Relaxed structures from a DFT study of Y on W's site in WO3 (P21/c)

They can include metastable forms and reference structures, such as a clean host or a free molecule. Learned potentials proposed many of the starting structures, and made any amorphous part.

A periodic cell (O48W15Y, charge -3), relaxed in r2SCAN:
64
Lattice="0 -10.3897 0 10.5708 0 0.0118 5.0934 -5.1948 7.7434" pbc="T T T"
O 3.901 -6.88 0.03
O 9.315 -6.887 0.021
O 4.069 -1.725 0.005
O 2.466 -10.862 1.468
O 10.008 -10.241 1.529
O 7.697 -5.344 1.601
O 5.025 -4.932 1.629
O 4.964 -10.128 1.719
W 6.524 -9.223 1.676
Y 1.237 -9.108 1.691
O 2.385 -5.463 1.699
O 10.274 -4.915 1.698
W 1.27 -4.021 1.675
W 6.532 -3.885 1.74
O 7.573 -10.668 1.754
O 5.582 -7.494 2.145
W 3.817 -11.779 2.209
W 9.302 -11.745 2.227
O 8.092 -8.038 2.182
W 4.012 -6.559 2.242
W 9.123 -6.54 2.24
O 8.104 -2.79 2.224
O 10.833 -2.375 2.193
O 5.479 -2.33 2.186
O 10.715 -7.321 2.334
O 2.853 -2.947 2.268
O 3.014 -8.001 2.389
O 6.497 -9.404 3.832
O 6.512 -4.241 3.805
O 3.745 -11.277 3.91
O 9.303 -11.298 3.945
O 3.992 -6.062 3.94
O 8.979 -6.1 3.943
O 11.781 -4.256 3.851
O 11.785 -9.594 3.994
O 7.66 -12.75 5.348
O 4.848 -13.172 5.366
W 6.455 -9.02 5.55
O 4.916 -8.027 5.549
O 10.19 -8.013 5.5
O 12.895 -7.602 5.495
W 6.449 -14.1 5.596
O 10.206 -13.224 5.59
O 12.853 -12.791 5.568
W 11.738 -8.997 5.634
O 7.58 -7.608 5.575
W 11.747 -3.834 5.562
O 5.361 -10.609 6.032
O 7.952 -10.222 6.038
O 10.646 -5.423 6.03
W 9.133 -11.626 6.073
W 14.417 -11.625 6.065
W 9.12 -6.413 6.069
W 14.438 -6.418 6.074
O 5.35 -5.397 6.107
O 7.96 -5.027 6.103
O 13.24 -5.025 6.065
O 10.619 -10.594 6.205
O 13.247 -10.222 6.171
O 6.413 -13.72 7.38
O 11.698 -14.022 7.688
O 6.439 -8.803 7.694
O 11.701 -8.666 7.726
O 14.319 -6.928 7.748

A periodic cell (O48W15Y, charge -1), relaxed in r2SCAN:
64
Lattice="0 -10.3897 0 10.5708 0 0.0118 5.0934 -5.1948 7.7434" pbc="T T T"
O 4.102 -1.71 0.032
O 9.225 -6.706 0.106
O 10.043 -10.269 1.509
O 2.517 -10.785 1.594
Y 1.199 -9.052 1.575
O 7.658 -5.311 1.628
O 5.017 -4.903 1.56
W 6.525 -3.844 1.574
O 7.603 -10.66 1.742
W 6.544 -9.228 1.692
O 2.393 -5.44 1.675
W 1.265 -4.022 1.68
O 4.99 -10.142 1.816
O 10.262 -4.906 1.784
O 5.576 -7.498 2.146
W 9.304 -11.764 2.207
O 8.072 -8.003 2.185
O 2.968 -7.945 2.246
W 4.036 -6.538 2.21
O 2.871 -2.933 2.225
O 8.088 -2.807 2.173
O 10.839 -2.377 2.209
O 5.521 -2.334 2.159
W 3.845 -11.787 2.253
W 9.099 -6.508 2.287
O 10.665 -7.346 2.373
O 6.445 -4.292 3.796
O 9.27 -11.326 3.93
O 11.797 -9.549 3.863
O 6.557 -9.389 3.856
O 4.007 -6.066 3.921
O 11.86 -4.239 3.877
O 3.873 -11.488 4.023
O 8.921 -6.069 4.004
O 7.709 -12.855 5.351
O 10.171 -8.024 5.439
O 12.893 -7.574 5.408
W 11.776 -8.971 5.506
O 4.908 -8.06 5.508
W 6.697 -3.932 5.485
O 10.28 -13.206 5.561
O 12.962 -12.819 5.643
W 6.458 -9.032 5.571
W 11.792 -3.848 5.589
O 7.571 -7.587 5.663
O 4.996 -13.343 6.014
W 9.202 -11.595 6.034
O 5.377 -10.635 6.04
O 7.972 -10.247 6.024
O 10.644 -5.441 6.006
W 14.365 -11.537 6.135
O 10.686 -10.574 6.12
O 13.278 -10.12 6.12
W 9.191 -6.519 6.075
W 14.49 -6.429 6.054
O 5.441 -5.458 6.114
O 13.278 -5.048 6.079
O 8 -4.986 6.25
O 5.924 -13.438 7.183
O 11.689 -8.616 7.599
O 11.671 -14.059 7.694
O 9.065 -12.053 7.727
O 6.387 -8.825 7.694
O 14.342 -6.958 7.715

A periodic cell (O48W15Y, charge -2, atomic moments summing to 1 μB), relaxed in r2SCAN:
64
Lattice="0 -10.3897 0 10.5708 0 0.0118 5.0934 -5.1948 7.7434" pbc="T T T"
O 4.121 -1.704 0.046
O 9.22 -6.715 0.128
O 10.047 -10.247 1.511
O 2.506 -10.77 1.581
Y 1.198 -9.024 1.577
O 7.651 -5.305 1.629
O 5.011 -4.89 1.565
W 6.522 -3.828 1.586
O 7.603 -10.654 1.721
W 6.548 -9.213 1.69
O 2.39 -5.438 1.668
W 1.267 -4.013 1.681
O 4.989 -10.128 1.802
O 10.257 -4.895 1.781
W 3.84 -11.765 2.245
W 9.304 -11.747 2.198
O 8.076 -7.999 2.19
O 2.979 -7.942 2.236
O 5.584 -7.485 2.156
W 4.039 -6.527 2.204
O 2.869 -2.92 2.208
O 8.091 -2.798 2.169
O 10.839 -2.366 2.21
O 5.517 -2.323 2.184
W 9.096 -6.493 2.289
O 10.666 -7.327 2.39
O 11.81 -9.538 3.844
O 6.559 -9.407 3.838
O 6.455 -4.283 3.79
O 9.247 -11.315 3.915
O 3.991 -6.058 3.911
O 11.867 -4.248 3.855
O 3.846 -11.46 4.006
O 8.905 -6.052 4
O 7.736 -12.894 5.393
O 10.228 -7.968 5.428
O 12.928 -7.595 5.443
W 11.757 -9.025 5.507
O 4.97 -8.02 5.512
W 6.66 -3.991 5.499
O 10.346 -13.147 5.553
O 12.985 -12.83 5.645
W 6.464 -9.129 5.568
W 11.781 -3.953 5.585
O 7.613 -7.633 5.673
O 5.031 -13.297 6.034
W 9.187 -11.676 6.027
O 5.334 -10.624 6.012
O 7.957 -10.271 6.022
W 14.467 -6.499 6.044
O 10.63 -5.409 5.984
W 14.301 -11.589 6.147
O 10.642 -10.53 6.093
W 9.133 -6.561 6.081
O 5.432 -5.441 6.079
O 13.294 -5.042 6.074
O 13.257 -10.128 6.154
O 7.992 -4.999 6.27
O 5.948 -13.421 7.2
O 11.679 -8.598 7.619
O 11.678 -14.041 7.697
O 9.085 -12.055 7.741
O 6.387 -8.828 7.695
O 14.357 -6.953 7.729

A periodic cell (O120W39Y, charge -3), relaxed in r2SCAN:
160
Lattice="5.0934 -10.3897 7.7434 -10.3788 -5.1948 -7.7494 5.4774 -10.3897 -7.7316" pbc="T T T"
Y -3.662 -14.337 -13.743
O -1.052 -16.586 -11.557
O -3.717 -14.738 -11.458
O -6.47 -11.283 -11.532
O -2.586 -18.008 -9.951
W 1.537 -14.195 -9.963
O 0.015 -18.421 -9.925
O -5.284 -13.185 -9.889
O 0.004 -13.207 -9.926
O -2.579 -12.798 -9.917
W -3.75 -14.189 -9.802
O 0.463 -15.816 -9.455
W -1.062 -22.005 -9.413
O -2.237 -20.598 -9.394
W -1.063 -16.801 -9.416
W -6.374 -11.606 -9.399
W -1.063 -11.599 -9.403
O -4.849 -10.603 -9.45
O 0.469 -10.604 -9.378
O -7.544 -10.204 -9.369
O -2.224 -10.211 -9.445
O -4.852 -15.802 -9.294
O -2.213 -15.409 -9.331
O 1.528 -19.187 -7.791
O 1.504 -13.98 -7.825
O -3.78 -8.786 -7.839
O -6.34 -6.917 -7.757
O -1.094 -22.442 -7.711
O -1.084 -17.259 -7.714
O -3.768 -13.936 -7.683
O 4.132 -12.098 -7.733
O -6.416 -12.036 -7.696
O -1.151 -12.015 -7.7
O -7.876 -5.662 -6.192
O -0.119 -20.519 -6.065
W 1.443 -19.599 -6.08
O -2.658 -15.798 -6.066
O 2.585 -15.803 -6.064
O -0.073 -15.383 -6.06
O 5.186 -15.376 -6.064
W 1.476 -14.332 -6.099
O -5.388 -10.181 -6.107
O 4.889 -10.243 -6.132
O -0.143 -10.12 -6.094
W 1.438 -9.208 -6.077
W -3.884 -9.141 -6.115
O 2.609 -21.004 -6.033
O 2.452 -10.679 -5.995
O -2.704 -10.574 -6.037
O -5.334 -5.01 -6.048
W -3.836 -14.423 -5.938
O -2.297 -18.369 -5.583
O 2.987 -18.401 -5.556
O 0.409 -17.978 -5.561
W -1.117 -16.964 -5.559
O 2.932 -13.221 -5.591
O 0.338 -12.767 -5.624
O -2.29 -7.995 -5.582
O -4.854 -7.597 -5.616
O 0.375 -7.553 -5.577
W -1.225 -22.131 -5.487
W 4.102 -16.969 -5.541
O -2.319 -13.149 -5.496
O -4.949 -12.763 -5.514
O 5.669 -12.803 -5.527
W -6.449 -11.763 -5.533
W 4.164 -11.753 -5.519
W -1.189 -11.74 -5.538
O -7.525 -8.161 -5.499
O 2.956 -7.998 -5.548
W -6.531 -6.624 -5.548
W -1.162 -6.585 -5.542
O 3.192 -23.575 -5.39
O 0.331 -22.946 -5.387
O -3.88 -14.642 -3.96
O 1.425 -19.844 -3.934
O 6.676 -14.666 -3.902
O 1.385 -14.618 -3.931
O -3.891 -9.431 -3.932
O 1.366 -9.408 -3.916
O -3.9 -4.226 -3.94
O 4.181 -21.668 -3.798
O -1.191 -16.577 -3.845
O 4.07 -16.571 -3.826
O 4.083 -11.394 -3.786
O -6.555 -11.265 -3.848
O -1.128 -11.297 -3.834
O -1.216 -6.183 -3.823
O -5.505 -13.148 -2.364
O -2.721 -12.753 -2.387
O -0.171 -18.416 -2.261
W 1.344 -19.404 -2.229
W 6.644 -19.412 -2.192
O 5.105 -18.412 -2.16
O -2.774 -18.013 -2.216
O 2.507 -18.007 -2.205
O 7.779 -17.992 -2.187
W 1.346 -14.216 -2.221
W 6.644 -14.217 -2.202
O -0.172 -13.205 -2.183
O 5.114 -13.209 -2.177
O 2.504 -12.825 -2.194
W -3.939 -9.016 -2.228
W 1.342 -9.021 -2.201
O -0.183 -8.014 -2.162
O -2.783 -7.611 -2.206
O 2.499 -7.615 -2.187
W 1.356 -3.819 -2.218
O -0.177 -2.823 -2.222
O -2.789 -2.419 -2.242
W -3.939 -14.094 -2.131
O 8.146 -20.608 -1.696
W -1.252 -16.802 -1.695
W 4.031 -16.813 -1.67
O -5.038 -15.794 -1.721
O 0.291 -15.82 -1.707
O 5.554 -15.81 -1.673
O -2.395 -15.421 -1.733
O 2.877 -15.413 -1.713
W -1.261 -11.611 -1.687
W 4.029 -11.621 -1.654
O -5.019 -10.608 -1.694
O 0.274 -10.598 -1.65
O -2.415 -10.209 -1.706
O 2.858 -10.223 -1.709
W -1.267 -6.412 -1.681
O 0.256 -5.409 -1.69
O -2.425 -5.013 -1.711
O -3.945 -13.816 -0.352
O 1.317 -13.993 -0.068
O 6.569 -13.914 -0.063
O 1.376 -8.732 -0.056
O 6.64 -19.173 -0.044
O 3.958 -17.207 0.041
O 3.91 -12.062 0.048
O -1.353 -12.037 0.017
O -1.335 -6.823 0.028
O 1.301 -3.542 -0.041
O 7.668 -15.745 1.612
W 6.53 -14.335 1.645
O -0.258 -10.114 1.61
O 2.358 -5.449 1.625
O 2.431 -15.768 1.686
O 5.014 -15.349 1.687
W 1.24 -14.384 1.651
O 2.402 -10.58 1.692
O 4.999 -10.197 1.667
W 1.271 -9.147 1.65
W 1.256 -4.007 1.656
O 0.289 -12.703 2.126
O 2.808 -13.208 2.204
O 5.473 -12.75 2.193
W -1.289 -11.752 2.233
W 3.913 -11.78 2.202
O 2.781 -7.986 2.231
O 0.179 -7.556 2.153
O 6.519 -14.634 3.821
O 1.191 -9.423 3.825
O 3.861 -11.358 3.908
W 3.854 -11.612 6.058

A periodic cell (O120W39Y, charge -1), relaxed in r2SCAN:
160
Lattice="5.0934 -10.3897 7.7434 -10.3788 -5.1948 -7.7494 5.4774 -10.3897 -7.7316" pbc="T T T"
Y -3.699 -14.259 -13.921
O -1.084 -16.521 -11.568
O -3.726 -14.668 -11.63
O -6.457 -11.251 -11.499
W -3.752 -14.161 -9.967
W 1.602 -14.203 -9.955
O -2.577 -12.762 -9.997
O -0.015 -18.384 -9.927
O -2.622 -17.944 -9.93
O -5.285 -13.157 -9.949
O 0.02 -13.208 -9.921
O 0.469 -15.785 -9.472
O -2.236 -20.519 -9.399
W -1.068 -16.749 -9.427
O -4.838 -15.752 -9.389
O -2.225 -15.351 -9.416
W -1.001 -11.668 -9.424
W -6.359 -11.57 -9.387
O -4.827 -10.591 -9.424
O 0.473 -10.591 -9.385
O -7.522 -10.164 -9.361
O -2.192 -10.205 -9.44
W -1.124 -21.91 -9.338
O 1.496 -19.155 -7.779
O 1.508 -13.962 -7.814
O -3.753 -13.887 -7.817
O -3.794 -8.772 -7.809
O -1.095 -17.166 -7.716
O 4.137 -12.077 -7.718
O -6.417 -12 -7.683
O -1.154 -12.021 -7.716
O -6.287 -6.933 -7.734
O -1.207 -22.296 -7.631
O -7.848 -5.56 -6.265
W 1.435 -19.571 -6.068
O -2.668 -15.732 -6.087
W -3.828 -14.35 -6.123
W 1.482 -14.299 -6.085
O 4.912 -10.225 -6.145
O -0.145 -10.114 -6.075
W 1.433 -9.183 -6.063
W -3.888 -9.1 -6.076
O 2.6 -20.966 -6.037
O -0.125 -20.472 -6.012
O 2.59 -15.77 -6.039
O 5.199 -15.363 -6.025
O -0.077 -15.341 -6.029
O 2.462 -10.641 -5.997
O -2.707 -10.544 -6.024
O -5.389 -10.161 -6.024
O -5.317 -4.97 -6.045
O -2.305 -18.311 -5.606
O 2.927 -13.181 -5.579
O -4.915 -12.755 -5.586
O 0.323 -12.742 -5.619
O -2.308 -7.957 -5.57
O -4.884 -7.563 -5.59
O 0.362 -7.538 -5.562
W -6.545 -6.561 -5.553
O 3.15 -23.538 -5.47
W -1.25 -22.098 -5.456
O 2.978 -18.368 -5.54
O 0.396 -17.934 -5.53
W -1.114 -16.918 -5.541
W 4.096 -16.946 -5.515
O -2.345 -13.139 -5.522
O 5.657 -12.782 -5.511
W -6.426 -11.76 -5.495
W -1.202 -11.715 -5.534
W 4.164 -11.722 -5.512
O -7.56 -8.076 -5.495
O 2.938 -7.969 -5.508
W -1.162 -6.553 -5.523
O 0.311 -22.921 -5.42
O -3.938 -14.658 -3.964
O 1.46 -19.83 -3.904
O 1.393 -14.572 -3.91
O 6.667 -14.611 -3.873
O -3.892 -9.393 -3.903
O 1.365 -9.391 -3.896
O -3.858 -4.195 -3.935
O 4.168 -21.666 -3.802
O 4.069 -16.555 -3.797
O -1.232 -16.544 -3.818
O -1.165 -11.315 -3.821
O 4.059 -11.335 -3.787
O -1.229 -6.168 -3.803
O -6.419 -11.449 -3.747
O -2.721 -12.82 -2.371
W -3.682 -14.336 -2.257
W 1.48 -19.471 -2.191
W 6.663 -19.394 -2.17
O -0.152 -18.442 -2.236
O 2.521 -17.993 -2.177
O 7.871 -18.002 -2.161
W 1.355 -14.162 -2.204
W 6.596 -14.13 -2.184
O -0.187 -13.192 -2.167
O 5.063 -13.166 -2.197
O 2.487 -12.759 -2.183
W -3.965 -8.983 -2.199
W 1.349 -8.975 -2.192
O -0.207 -8.005 -2.157
O -2.8 -7.589 -2.16
O 2.483 -7.569 -2.18
W 1.359 -3.791 -2.185
O -0.187 -2.82 -2.195
O -2.778 -2.388 -2.227
O 5.154 -18.366 -2.137
O -2.791 -17.95 -2.146
O 8.169 -20.592 -1.669
W -1.111 -16.964 -1.694
W 4.042 -16.765 -1.653
O -4.967 -15.83 -1.672
O 0.277 -15.806 -1.697
O 5.556 -15.763 -1.657
O 2.867 -15.384 -1.699
O -5.397 -13.317 -1.733
W -1.25 -11.574 -1.681
W 4.022 -11.552 -1.661
O -5.032 -10.592 -1.656
O -2.44 -10.212 -1.705
O 2.851 -10.161 -1.674
W -1.247 -6.412 -1.663
O 0.267 -5.4 -1.692
O -2.408 -4.988 -1.7
O -2.355 -15.39 -1.629
O 0.265 -10.578 -1.642
O -4.495 -13.478 -0.574
O 1.327 -13.953 -0.066
O 6.54 -13.89 -0.057
O 6.637 -19.149 -0.029
O -1.359 -12.016 0.02
O 3.952 -11.993 0.04
O 1.346 -8.693 -0.048
O -1.319 -6.792 0.05
O 1.308 -3.567 -0.011
O 3.969 -17.166 0.056
O -0.26 -10.102 1.618
O 5.015 -10.138 1.621
O 2.442 -15.729 1.692
O 7.657 -15.69 1.675
O 5.013 -15.312 1.734
W 1.254 -14.348 1.652
W 6.519 -14.283 1.664
O 2.412 -10.532 1.692
W 1.256 -9.114 1.656
O 2.399 -5.41 1.745
W 1.257 -3.986 1.697
O 0.277 -12.687 2.145
O 2.817 -13.144 2.2
O 5.478 -12.694 2.199
W -1.292 -11.733 2.224
W 3.919 -11.722 2.212
O 2.792 -7.963 2.229
O 0.177 -7.54 2.182
O 6.54 -14.558 3.849
O 1.209 -9.394 3.849
O 3.893 -11.302 3.92
W 3.874 -11.595 6.081

A periodic cell (O120W39Y, charge -2, atomic moments summing to 1 μB), relaxed in r2SCAN:
160
Lattice="5.0934 -10.3897 7.7434 -10.3788 -5.1948 -7.7494 5.4774 -10.3897 -7.7316" pbc="T T T"
O -1.091 -16.524 -11.582
O -3.728 -14.678 -11.645
O -6.454 -11.258 -11.502
W 1.611 -14.253 -9.956
W -3.742 -14.238 -9.966
O -2.548 -12.797 -9.978
O 0.026 -18.368 -9.929
O -2.599 -17.976 -9.918
O 0.075 -13.178 -9.927
O -5.24 -13.137 -9.937
O 0.438 -15.765 -9.482
O -2.255 -20.538 -9.379
W -1.074 -16.812 -9.432
O -4.873 -15.741 -9.407
O -2.241 -15.384 -9.426
W -1.03 -11.72 -9.431
W -6.36 -11.63 -9.395
O -4.842 -10.574 -9.437
O -7.525 -10.183 -9.365
O -2.191 -10.218 -9.429
W -1.159 -21.95 -9.334
O 1.496 -19.159 -7.772
O 1.512 -13.963 -7.812
O -3.744 -13.895 -7.812
O -3.8 -8.774 -7.804
O -1.084 -17.182 -7.713
O 4.142 -12.088 -7.712
O -6.406 -12.008 -7.679
O -1.142 -12.037 -7.713
O -6.271 -6.955 -7.726
O -1.214 -22.313 -7.619
O -7.853 -5.572 -6.273
Y 1.397 -24.651 -6.195
O 4.912 -10.226 -6.152
W 1.441 -19.575 -6.063
O 2.593 -15.774 -6.052
O -2.662 -15.741 -6.093
W -3.821 -14.356 -6.12
W 1.484 -14.302 -6.086
O -0.143 -10.116 -6.073
W 1.436 -9.184 -6.061
W -3.887 -9.102 -6.074
O -5.315 -4.976 -6.052
O 2.604 -20.972 -6.045
O -0.122 -20.479 -6.007
O 5.198 -15.365 -6.032
O -0.074 -15.349 -6.032
O -2.704 -10.55 -6.032
O 2.463 -10.645 -6.003
O -5.388 -10.165 -6.024
O -2.306 -18.315 -5.604
O 2.928 -13.185 -5.576
O -4.912 -12.762 -5.579
O 0.325 -12.748 -5.613
O -2.303 -7.964 -5.577
O -4.877 -7.571 -5.576
O 0.366 -7.54 -5.551
W -6.542 -6.563 -5.563
O 3.15 -23.546 -5.482
W -1.246 -22.099 -5.461
O 2.979 -18.371 -5.541
O 0.395 -17.942 -5.516
W -1.112 -16.921 -5.537
W 4.099 -16.946 -5.518
O -2.342 -13.144 -5.521
O 5.658 -12.784 -5.506
W -6.423 -11.763 -5.491
W -1.201 -11.716 -5.537
W 4.164 -11.722 -5.515
O -7.555 -8.082 -5.498
O 2.934 -7.972 -5.501
W -1.16 -6.555 -5.524
O 0.308 -22.934 -5.421
O -3.924 -14.673 -3.968
O 1.474 -19.844 -3.907
O 1.395 -14.593 -3.918
O 6.672 -14.627 -3.882
O -3.883 -9.413 -3.907
O 1.37 -9.412 -3.898
O -3.845 -4.219 -3.941
O 4.151 -21.674 -3.807
O 4.062 -16.551 -3.807
O -1.239 -16.539 -3.82
O -1.173 -11.319 -3.826
O 4.048 -11.325 -3.796
O -1.243 -6.171 -3.806
O -6.424 -11.45 -3.749
O -2.71 -12.849 -2.352
W 1.476 -19.521 -2.185
W 6.662 -19.465 -2.168
O -0.113 -18.413 -2.249
O 2.545 -18.013 -2.158
O 7.887 -18.018 -2.155
W -3.702 -14.377 -2.25
W 1.366 -14.232 -2.203
W 6.586 -14.179 -2.184
O -0.151 -13.173 -2.167
O 5.094 -13.143 -2.217
O 2.503 -12.783 -2.18
W -3.949 -9.047 -2.194
W 1.358 -9.022 -2.188
O -0.168 -7.984 -2.166
O 2.508 -7.597 -2.171
W 1.379 -3.852 -2.182
O -0.137 -2.795 -2.195
O -2.742 -2.418 -2.222
O 5.195 -18.332 -2.14
O -2.757 -17.977 -2.141
O -2.78 -7.622 -2.15
O 5.544 -20.958 -1.661
O 8.168 -20.605 -1.673
W -1.135 -16.993 -1.689
W 4.028 -16.831 -1.659
O -4.978 -15.816 -1.683
O 0.256 -15.788 -1.703
O 5.524 -15.734 -1.665
O 2.862 -15.397 -1.705
O -5.375 -13.295 -1.723
W -1.253 -11.631 -1.685
W 3.991 -11.606 -1.666
O -5.066 -10.58 -1.667
O -2.454 -10.243 -1.704
O 2.838 -10.181 -1.663
W -1.259 -6.462 -1.663
O 0.244 -5.385 -1.7
O -2.416 -5.014 -1.688
O -2.362 -15.401 -1.61
O 0.236 -10.563 -1.649
O -4.479 -13.468 -0.566
O 1.332 -13.949 -0.061
O 6.532 -13.884 -0.05
O 6.641 -19.151 -0.024
O -1.347 -12.033 0.025
O 3.957 -12.016 0.042
O 1.345 -8.694 -0.045
O 1.318 -3.571 -0.006
O 3.981 -17.177 0.06
O -1.308 -6.815 0.054
O -0.258 -10.108 1.619
O 5.019 -10.145 1.619
O 2.444 -15.737 1.679
O 7.656 -15.693 1.67
O 5.011 -15.313 1.739
W 1.259 -14.351 1.653
W 6.519 -14.284 1.666
O 2.415 -10.537 1.681
W 1.258 -9.116 1.657
O 2.398 -5.418 1.747
W 1.263 -3.989 1.7
O 2.82 -13.15 2.203
O 0.279 -12.693 2.158
O 5.479 -12.696 2.213
W -1.291 -11.74 2.221
W 3.921 -11.723 2.211
O 2.796 -7.97 2.225
O 0.181 -7.543 2.189
O 6.544 -14.574 3.843
O 1.214 -9.41 3.84
O 3.885 -11.296 3.916
W 3.867 -11.645 6.076

A periodic cell (O48W15Y, charge -1), relaxed in HSE06:
64
Lattice="0 -10.3897 0 10.5708 0 0.0118 5.0934 -5.1948 7.7434" pbc="T T T"
O 4.101 -1.658 0.025
O 9.232 -6.663 0.094
O 10.064 -10.293 1.538
O 2.555 -10.745 1.638
Y 1.197 -9.054 1.58
O 5.055 -4.927 1.588
W 6.53 -3.841 1.576
W 6.544 -9.23 1.693
O 2.424 -5.405 1.723
O 7.686 -5.278 1.666
W 1.264 -4.03 1.68
O 7.632 -10.624 1.796
O 5.028 -10.175 1.843
O 10.292 -4.933 1.814
O 8.04 -7.968 2.149
O 5.553 -7.528 2.114
O 8.064 -2.772 2.139
O 5.497 -2.357 2.118
W 9.307 -11.768 2.203
O 2.958 -7.912 2.197
W 4.044 -6.539 2.207
O 2.842 -2.899 2.19
O 10.813 -2.407 2.172
W 3.847 -11.791 2.255
O 10.628 -7.365 2.341
W 9.088 -6.507 2.289
O 6.437 -4.239 3.802
O 9.281 -11.386 3.924
O 11.773 -9.506 3.865
O 6.548 -9.332 3.865
O 4.024 -6.118 3.917
O 11.851 -4.182 3.887
O 3.891 -11.55 4.019
O 8.92 -6.112 4.004
O 7.728 -12.886 5.394
O 12.914 -7.61 5.434
W 11.774 -8.973 5.504
O 10.195 -7.997 5.478
W 6.69 -3.933 5.488
O 10.312 -13.175 5.61
W 6.459 -9.03 5.574
O 4.933 -8.037 5.558
W 11.794 -3.841 5.592
O 12.999 -12.856 5.679
O 7.602 -7.625 5.697
O 5.04 -13.314 6.046
W 9.197 -11.589 6.032
O 5.345 -10.613 6.002
O 7.942 -10.281 5.979
W 14.481 -6.425 6.049
O 10.607 -5.403 5.98
O 13.243 -5.082 6.032
W 14.365 -11.542 6.13
O 10.652 -10.548 6.09
O 13.241 -10.167 6.068
W 9.196 -6.515 6.074
O 5.399 -5.423 6.08
O 7.955 -5.028 6.205
O 5.925 -13.47 7.185
O 11.701 -8.67 7.605
O 11.681 -14.11 7.701
O 9.066 -11.997 7.721
O 6.391 -8.882 7.7
O 14.332 -6.908 7.708

A periodic cell (O48W15Y, charge -2, net moment 1 μB), relaxed in HSE06:
64
Lattice="0 -10.3897 0 10.5708 0 0.0118 5.0934 -5.1948 7.7434" pbc="T T T"
O 4.12 -1.654 0.04
O 9.225 -6.671 0.116
O 10.066 -10.271 1.542
O 2.543 -10.734 1.621
Y 1.196 -9.03 1.582
O 5.049 -4.915 1.596
W 6.528 -3.825 1.591
W 6.546 -9.219 1.692
O 2.42 -5.406 1.716
O 7.678 -5.275 1.668
W 1.265 -4.024 1.682
O 7.631 -10.622 1.776
O 5.024 -10.163 1.831
O 10.284 -4.921 1.815
O 5.561 -7.518 2.123
O 8.069 -2.766 2.134
O 5.495 -2.346 2.145
W 3.84 -11.772 2.245
W 9.308 -11.754 2.193
O 8.045 -7.968 2.156
O 2.969 -7.911 2.18
W 4.048 -6.528 2.199
O 2.841 -2.891 2.171
O 10.814 -2.395 2.172
W 9.084 -6.495 2.292
O 10.628 -7.348 2.359
O 11.792 -9.494 3.848
O 6.548 -9.352 3.848
O 6.451 -4.229 3.798
O 9.258 -11.378 3.908
O 4.01 -6.112 3.904
O 11.857 -4.19 3.865
O 3.862 -11.523 3.999
O 8.899 -6.095 3.999
O 7.757 -12.924 5.436
W 11.755 -9.021 5.505
O 10.268 -7.925 5.465
O 12.958 -7.633 5.471
W 6.653 -3.987 5.503
O 10.38 -13.109 5.604
W 6.467 -9.132 5.57
O 5.006 -7.988 5.566
W 11.776 -3.954 5.588
O 13.021 -12.867 5.684
O 7.65 -7.679 5.708
W 9.19 -11.671 6.024
O 5.296 -10.597 5.972
O 7.924 -10.308 5.976
W 14.464 -6.498 6.04
O 5.386 -5.397 6.043
O 10.586 -5.362 5.952
O 13.26 -5.075 6.027
O 5.081 -13.261 6.067
W 14.298 -11.598 6.143
O 10.601 -10.491 6.056
O 13.216 -10.178 6.102
W 9.132 -6.561 6.082
O 7.946 -5.042 6.227
O 5.95 -13.445 7.207
O 11.69 -8.653 7.627
O 11.684 -14.094 7.707
O 9.09 -11.995 7.732
O 6.388 -8.887 7.704
O 14.349 -6.901 7.723

A periodic cell (O48W15Y, charge -3), relaxed in HSE06:
64
Lattice="0 -10.3897 0 10.5708 0 0.0118 5.0934 -5.1948 7.7434" pbc="T T T"
O 3.898 -6.823 0.025
O 9.312 -6.832 0.019
O 2.499 -10.822 1.508
O 10.029 -10.263 1.561
W 6.524 -9.223 1.682
Y 1.234 -9.104 1.68
O 2.416 -5.426 1.747
O 7.723 -5.309 1.651
O 5.053 -4.951 1.654
O 10.3 -4.94 1.728
W 1.267 -4.024 1.68
W 6.534 -3.881 1.738
O 7.603 -10.628 1.81
O 5 -10.156 1.753
O 8.058 -7.999 2.144
O 5.553 -7.524 2.108
O 5.457 -2.351 2.144
W 3.817 -11.78 2.211
W 9.304 -11.751 2.227
W 4.019 -6.558 2.239
W 9.119 -6.542 2.242
O 2.824 -2.919 2.236
O 8.073 -2.753 2.185
O 10.803 -2.405 2.156
O 2.987 -7.965 2.339
O 10.684 -7.345 2.294
O 6.487 -9.349 3.842
O 6.503 -4.198 3.808
O 9.308 -11.355 3.941
O 3.761 -11.33 3.912
O 8.996 -6.153 3.944
O 4.006 -6.114 3.937
O 11.768 -4.202 3.861
O 11.768 -9.545 3.984
O 4.882 -13.139 5.398
O 7.69 -12.788 5.379
O 10.221 -7.981 5.539
O 12.928 -7.642 5.529
W 6.45 -14.101 5.595
O 10.24 -13.193 5.636
O 12.89 -12.836 5.61
W 6.456 -9.02 5.554
W 11.736 -8.994 5.627
O 4.95 -7.999 5.596
O 7.617 -7.654 5.616
W 11.745 -3.834 5.568
O 5.329 -10.578 6.008
O 7.919 -10.261 5.992
O 10.613 -5.392 6.002
O 13.205 -5.066 6.018
W 9.131 -11.622 6.071
W 14.413 -11.618 6.066
O 13.214 -10.261 6.124
W 9.114 -6.407 6.069
W 14.437 -6.414 6.072
O 5.314 -5.371 6.069
O 7.931 -5.065 6.053
O 10.589 -10.568 6.169
O 6.427 -13.774 7.374
O 11.705 -14.083 7.697
O 6.444 -8.859 7.703
O 11.704 -8.722 7.727
O 9.154 -6.867 7.747
O 14.31 -6.875 7.744
